Tetragonal Fe2NiAlC from first principles

The starting structure is a calculated one from the Alexandria database (agm001610837).

We optimised the atoms and lattice with plane-wave PBEsol in VASP, keeping the symmetry. For comparison we relaxed it with the hybrid HSE06 (our DFT code).

Computing times, on virtual CPUs of a shared AMD EPYC server
Method | k-points | One run
PBEsol (VASP) | 11×11×11 | not given
MS-PBEl (VASP) | 11×11×11 | not given
r2SCAN (our DFT code) | 11×11×11 | 52 s on 1 CPU
HSE06 (our DFT code) | 9×9×9 | 43 s on 8 CPUs
PBEsol+DMFT (w2dynamics) | 16×16×16 | not given
One run is the wall time to compute the 5-atom cell from scratch, at fixed geometry with those k-points, plus any analysis of its bands, orbitals and charges, which differs between methods. DMFT's k-points and times are for primitive cells, which can have fewer atoms, and one run covers its bands and all the iterations of its loop.

The formation energy's elemental references include diamond-cubic C. The anisotropy is the energy with the spins across an axis, as a mean over such directions, less that with them along it. Here that axis is the crystal's main axis of symmetry. It is the spin-orbit part alone, with no dipolar or shape energy, for a perfectly ordered crystal at 0 K, from the magnetic force theorem on a finer k-mesh than the one listed (in the first method, 17×17×17). In tests on 17 metals, PBEsol gave the measured sign for 16, but came within a factor of two for only 10. HSE06 tends to make a metal's bands too wide and its moments too large, so a GGA is often nearer to measurement. Bulk Fe2NiAlC was computed with parallel spins. At its relaxed geometry under PBEsol, one antiparallel start ends within 15 meV per magnetic atom, so the true order is left open.

Property | Method and value
Formation energy (eV/atom) | PBEsol gives −0.237
Spin moment per atom (μB) | PBEsol gives 0.38, HSE06 gives 0.99
Volume per atom (Å³) | PBEsol gives 10.26
Magnetocrystalline anisotropy (positive for an easy axis), in meV/atom | PBEsol gives −0.038

It has no band gap in PBEsol, and the states at the Fermi level are mainly Fe d. It has none in HSE06 either. PBEsol in the program GPAW has no result, as it didn't converge within the allowed steps. Dynamical mean-field theory (PBEsol+DMFT in w2dynamics; U = 6.6 eV and J = 0.82 eV on Fe d; U = 8.5 eV and J = 0.93 eV on Ni d) describes the paramagnet at 600 K. Such results depend on U and J. The paramagnet is a Fermi liquid. It has a mass enhancement of 2.1 and unscreened d moments of up to 0.8 μB.

At 0 K, PBEsol finds no imaginary vibration at the zone centre.

{"space_group": "P4/mmm (No. 123)", "abc_angstrom": [3.706, 3.706, 3.735], "angles": [90, 90, 90], "sites": [["C", "1b", 0, 0, 0.5], ["Al", "1c", 0.5, 0.5, 0], ["Fe", "2e", 0, 0.5, 0.5], ["Ni", "1a", 0, 0, 0]]}